Relaxed structures: Zn2GaAl3O8

Biaxial strain was applied to Zn2GaAl3O8 in the (010) plane. Positive strain is tensile. Indices refer to the conventional cell of the ordered crystal (Cm). On the hexagonal axes of the simpler crystal in which Al and Ga aren't told apart, (010) is of the type {11-20}. The atoms and the rest of the lattice relaxed, so that the only stress is the imposed one.

Zn2GaAl3O8 (Cm), -1.5% biaxial strain in the (010) plane, relaxed in LDA (VASP):
{"group": "Cm", "cell": {"a": 16.698, "b": 3.116, "c": 5.23, "beta": 95.97}, "sites": [["Al", "2a", 0.0068, 0, 0.0043], ["Al", "2a", 0.0071, 0.5, 0.5033], ["Al", "2a", 0.1761, 0, 0.3919], ["Ga", "2a", 0.1781, 0.5, 0.8889], ["O", "2a", 0.0586, 0.5, 0.8526], ["O", "2a", 0.0607, 0, 0.355], ["O", "2a", 0.1744, 0.5, 0.5417], ["O", "2a", 0.1749, 0, 0.0601], ["O", "2a", 0.2899, 0, 0.4366], ["O", "2a", 0.2949, 0.5, 0.9346], ["O", "2a", 0.452, 0.5, 0.6531], ["O", "2a", 0.4523, 0, 0.1563], ["Zn", "2a", 0.3371, 0, 0.1154], ["Zn", "2a", 0.3372, 0.5, 0.6063]]}

Zn2GaAl3O8 (Cm), -3% biaxial strain in the (010) plane, relaxed in LDA (VASP):
{"group": "Cm", "cell": {"a": 16.444, "b": 3.171, "c": 5.15, "beta": 95.97}, "sites": [["Al", "2a", 0.324, 0.5, 0.6101], ["Al", "2a", 0.4928, 0, 0.4949], ["Al", "2a", 0.4933, 0.5, 0.9937], ["Ga", "2a", 0.3219, 0, 0.1133], ["O", "2a", 0.0477, 0.5, 0.84], ["O", "2a", 0.0478, 0, 0.3429], ["O", "2a", 0.2044, 0, 0.0606], ["O", "2a", 0.2098, 0.5, 0.5575], ["O", "2a", 0.3247, 0.5, 0.9472], ["O", "2a", 0.3257, 0, 0.4668], ["O", "2a", 0.4394, 0.5, 0.6441], ["O", "2a", 0.4414, 0, 0.1458], ["Zn", "2a", 0.1634, 0, 0.3965], ["Zn", "2a", 0.1637, 0.5, 0.8866]]}

Zn2GaAl3O8 (Cm), -4.5% biaxial strain in the (010) plane, relaxed in LDA (VASP):
{"group": "Cm", "cell": {"a": 16.19, "b": 3.232, "c": 5.071, "beta": 95.97}, "sites": [["Al", "2a", 0.0065, 0, 0.0087], ["Al", "2a", 0.0073, 0.5, 0.5074], ["Al", "2a", 0.176, 0, 0.3875], ["Ga", "2a", 0.1781, 0.5, 0.8842], ["O", "2a", 0.0586, 0.5, 0.8566], ["O", "2a", 0.0604, 0, 0.3577], ["O", "2a", 0.1743, 0.5, 0.5236], ["O", "2a", 0.1758, 0, 0.0444], ["O", "2a", 0.2907, 0, 0.4494], ["O", "2a", 0.2965, 0.5, 0.9449], ["O", "2a", 0.4523, 0, 0.1636], ["O", "2a", 0.4524, 0.5, 0.6608], ["Zn", "2a", 0.3352, 0, 0.1108], ["Zn", "2a", 0.3359, 0.5, 0.6003]]}

Zn2GaAl3O8 (Cm), -4.5% biaxial strain in the (010) plane, other dimensions held, relaxed in LDA (VASP):
{"group": "Cm", "cell": {"a": 16.19, "b": 3.066, "c": 5.071, "beta": 95.97}, "sites": [["Al", "2a", 0.3244, 0.5, 0.6088], ["Al", "2a", 0.4926, 0, 0.495], ["Al", "2a", 0.4932, 0.5, 0.9941], ["Ga", "2a", 0.3215, 0, 0.1124], ["O", "2a", 0.0477, 0.5, 0.8425], ["O", "2a", 0.0478, 0, 0.3457], ["O", "2a", 0.2043, 0, 0.0644], ["O", "2a", 0.2107, 0.5, 0.5602], ["O", "2a", 0.3252, 0.5, 0.9433], ["O", "2a", 0.3264, 0, 0.4631], ["O", "2a", 0.4395, 0.5, 0.6431], ["O", "2a", 0.4413, 0, 0.1446], ["Zn", "2a", 0.1624, 0, 0.3977], ["Zn", "2a", 0.1629, 0.5, 0.8849]]}
